Relaxed structures: Ti5Ge

Films of Ti5Ge with (010) faces were cut to different thicknesses. Each has the bulk's composition, and bare surfaces. The in-plane lattice was held at the bulk's, and all atoms relaxed.

Ti5Ge (Cmmm), relaxed in LDA+SOC (our DFT code):
{"group": "Cmmm", "cell": {"a": 3.848, "b": 12.538, "c": 3.82}, "sites": [["Ge", "2c", 0, 0.5, 0.5], ["Ti", "2a", 0, 0, 0], ["Ti", "4i", 0, 0.3357, 0], ["Ti", "4j", 0, 0.1668, 0.5]]}

Ti5Ge (Cmmm), relaxed in r2SCAN+SOC (our DFT code):
{"group": "Cmmm", "cell": {"a": 3.941, "b": 13.018, "c": 3.845}, "sites": [["Ge", "2c", 0, 0.5, 0.5], ["Ti", "2a", 0, 0, 0], ["Ti", "4i", 0, 0.3373, 0], ["Ti", "4j", 0, 0.1695, 0.5]]}

The (010) surface of Ti5Ge (Cmmm), 6.4 Å film, relaxed in r2SCAN (our DFT code):
6
Lattice="3.845 0 0 0 3.9414 0 0 0 17.2719" pbc="T T F"
Ti 0 0 6.669
Ti 1.922 1.971 6.675
Ge 1.922 0 8.636
Ti 0 1.971 8.636
Ti 0 0 10.603
Ti 1.922 1.971 10.597

The (010) surface of Ti5Ge (Cmmm), 6.4 Å film, relaxed in PBEsol (GPAW):
6
Lattice="3.8497 0 0 0 3.8965 0 0 0 17.2719" pbc="T T F"
Ti 0 0 6.697
Ti 1.925 1.948 6.699
Ge 1.925 0 8.636
Ti 0 1.948 8.636
Ti 0 0 10.575
Ti 1.925 1.948 10.573

The (010) surface of Ti5Ge (Cmmm), 6.4 Å film, relaxed in LDA+SOC (our DFT code):
6
Lattice="3.8193 0 0 0 3.8486 0 0 0 17.2719" pbc="T T F"
Ti 0 0 6.731
Ti 1.91 1.924 6.732
Ge 1.91 0 8.636
Ti 0 1.924 8.636
Ti 0 0 10.541
Ti 1.91 1.924 10.54

The (010) surface of Ti5Ge (Cmmm), 6.4 Å film, relaxed in r2SCAN+SOC (our DFT code):
6
Lattice="3.8456 0 0 0 3.9411 0 0 0 17.2719" pbc="T T F"
Ti 0 0 6.669
Ti 1.923 1.971 6.675
Ge 1.923 0 8.636
Ti 0 1.971 8.636
Ti 0 0 10.603
Ti 1.923 1.971 10.597

The (010) surface of Ti5Ge (Cmmm), 12.7 Å film, relaxed in r2SCAN (our DFT code):
12
Lattice="3.845 0 0 0 3.9414 0 0 0 23.6401" pbc="T T F"
Ti 0 0 6.621
Ti 1.922 1.971 6.606
Ge 1.922 0 8.605
Ti 0 1.971 8.581
Ti 0 0 10.715
Ti 1.922 1.971 10.771
Ti 1.922 0 12.869
Ti 0 1.971 12.925
Ge 1.922 1.971 15.035
Ti 0 0 15.059
Ti 1.922 0 17.034
Ti 0 1.971 17.019

The (010) surface of Ti5Ge (Cmmm), 12.7 Å film, relaxed in PBEsol (GPAW):
12
Lattice="3.8497 0 0 0 3.8965 0 0 0 23.6401" pbc="T T F"
Ti 0 0 6.737
Ti 1.925 1.948 6.738
Ge 1.925 0 8.681
Ti 0 1.948 8.66
Ti 0 0 10.744
Ti 1.925 1.948 10.748
Ti 1.925 0 12.892
Ti 0 1.948 12.896
Ti 0 0 14.98
Ge 1.925 1.948 14.959
Ti 1.925 0 16.902
Ti 0 1.948 16.903

The (010) surface of Ti5Ge (Cmmm), 12.7 Å film, relaxed in LDA+SOC (our DFT code):
12
Lattice="3.8193 0 0 0 3.8486 0 0 0 23.6401" pbc="T T F"
Ti 0 0 6.828
Ti 1.91 1.924 6.834
Ge 1.91 0 8.739
Ti 0 1.924 8.719
Ti 0 0 10.766
Ti 1.91 1.924 10.75
Ti 1.91 0 12.89
Ti 0 1.924 12.874
Ti 0 0 14.921
Ge 1.91 1.924 14.902
Ti 1.91 0 16.806
Ti 0 1.924 16.812

The (010) surface of Ti5Ge (Cmmm), 12.7 Å film, relaxed in r2SCAN+SOC (our DFT code):
12
Lattice="3.8456 0 0 0 3.9411 0 0 0 23.6401" pbc="T T F"
Ti 0 0 6.621
Ti 1.923 1.971 6.606
Ge 1.923 0 8.605
Ti 0 1.971 8.581
Ti 0 0 10.716
Ti 1.923 1.971 10.771
Ti 1.923 0 12.869
Ti 0 1.971 12.924
Ge 1.923 1.971 15.035
Ti 0 0 15.059
Ti 1.923 0 17.034
Ti 0 1.971 17.019

The (010) surface of Ti5Ge (Cmmm), 19.1 Å film, relaxed in r2SCAN (our DFT code):
18
Lattice="3.845 0 0 0 3.9414 0 0 0 30.0082" pbc="T T F"
Ti 1.922 1.971 6.54
Ti 0 0 6.555
Ge 1.922 0 8.539
Ti 0 1.971 8.515
Ti 0 0 10.643
Ti 1.922 1.971 10.712
Ti 1.922 0 12.813
Ti 0 1.971 12.871
Ti 0 0 15.004
Ge 1.922 1.971 15.004
Ti 0 1.971 17.137
Ti 1.922 0 17.195
Ti 1.922 1.971 19.297
Ti 0 0 19.365
Ge 1.922 0 21.469
Ti 0 1.971 21.494
Ti 0 0 23.453
Ti 1.922 1.971 23.468

The (010) surface of Ti5Ge (Cmmm), 19.1 Å film, relaxed in PBEsol (GPAW):
18
Lattice="3.8497 0 0 0 3.8965 0 0 0 30.0082" pbc="T T F"
Ti 0 0 6.716
Ti 1.925 1.948 6.708
Ti 0 1.948 8.638
Ge 1.925 0 8.661
Ti 0 0 10.72
Ti 1.925 1.948 10.759
Ti 1.925 0 12.87
Ti 0 1.948 12.89
Ti 0 0 15.004
Ge 1.925 1.948 15.004
Ti 1.925 0 17.138
Ti 0 1.948 17.119
Ti 1.925 1.948 19.249
Ti 0 0 19.288
Ge 1.925 0 21.347
Ti 0 1.948 21.37
Ti 0 0 23.292
Ti 1.925 1.948 23.3

The (010) surface of Ti5Ge (Cmmm), 19.1 Å film, relaxed in LDA+SOC (our DFT code):
18
Lattice="3.8193 0 0 0 3.8486 0 0 0 30.0082" pbc="T T F"
Ti 0 0 6.869
Ti 1.91 1.924 6.864
Ge 1.91 0 8.78
Ti 0 1.924 8.756
Ti 0 0 10.801
Ti 1.91 1.924 10.824
Ti 1.91 0 12.93
Ti 0 1.924 12.924
Ti 0 0 15.004
Ge 1.91 1.924 15.004
Ti 1.91 0 17.079
Ti 0 1.924 17.084
Ti 0 0 19.207
Ti 1.91 1.924 19.184
Ge 1.91 0 21.229
Ti 0 1.924 21.252
Ti 0 0 23.139
Ti 1.91 1.924 23.144

The (010) surface of Ti5Ge (Cmmm), 19.1 Å film, relaxed in r2SCAN+SOC (our DFT code):
18
Lattice="3.8456 0 0 0 3.9411 0 0 0 30.0082" pbc="T T F"
Ti 1.923 1.971 6.541
Ti 0 0 6.555
Ge 1.923 0 8.539
Ti 0 1.971 8.515
Ti 0 0 10.643
Ti 1.923 1.971 10.712
Ti 1.923 0 12.813
Ti 0 1.971 12.871
Ti 0 0 15.004
Ge 1.923 1.971 15.004
Ti 0 1.971 17.137
Ti 1.923 0 17.195
Ti 1.923 1.971 19.296
Ti 0 0 19.365
Ge 1.923 0 21.469
Ti 0 1.971 21.493
Ti 0 0 23.453
Ti 1.923 1.971 23.468
